Crystal record: SrInBi (P3m1)

SrInBi was derived from SrInAs (P3m1) by replacing As by Bi.

Structure relaxed by r2SCAN in the program VASP. Relaxed separately: PBEsol (VASP) and the machine-learned potential PET-OMat-S.

Computing times, on virtual CPUs of a shared Intel Xeon server
Method | k-points | One run
r2SCAN (VASP) | 8×8×6 | not given
PBEsol (VASP) | 8×8×6 | not given
r2SCAN+D3(BJ) (GPAW) | 8×8×6 | 2.3 min on 2 CPUs
MVS (VASP) | 8×8×6 | not given
HSE06 (VASP) | 5×5×3 | not given
PET-OMat-S | n/a | under 1 s on 1 CPU
One run is the wall time to compute the 3-atom cell from scratch, at fixed geometry with those k-points, plus any analysis of its bands, orbitals and charges, which differs between methods.

Spin-orbit coupling is left out of the properties listed below, though the crystal holds Bi. For the thermal conductivity, force constants were fitted to randomly displaced supercells, with k-meshes of their own, for the phonons' Boltzmann equation with three-phonon, four-phonon and isotope scattering. The crystal is perfect, ordered and at its 0 K volume, and conduction and scattering by electrons are left out. With r2SCAN or PBEsol, half of about 90 measured crystals came within a fifth and nine in ten within a factor of 2, not counting the softest and most anharmonic, for which no value is given. Heat that tunnels between modes is added, by Wigner's formula. Where no program gave Born charges under r2SCAN, PBEsol's were used, which in eleven tests changed a value by up to 4%.

The crystal is trigonal (P3m1). Its primitive cell in POSCAR format:
SrInBi
1.0
4.7386 0 0
-2.3693 4.1037 0
0 0 5.4377
Bi Sr In
1 1 1
Direct
0.6667 0.3333 0.6648
0 0 0.0399
0.3333 0.6667 0.4181

Band gap (eV): r2SCAN gives 0.28, PBEsol gives 0.17
Formation energy (eV/atom): r2SCAN gives −0.648, PBEsol gives −0.515, PET-OMat-S gives −0.493
Volume per atom (Å³): r2SCAN gives 35.25, PBEsol gives 33.79, PET-OMat-S gives 35.99
Mean lattice thermal conductivity at 300 K (W/(m K)): r2SCAN gives 2.54, PBEsol gives 2.26

At 0 K, r2SCAN finds no imaginary vibration at the zone centre, though PET-OMat-S finds a vibration that is very soft or unstable.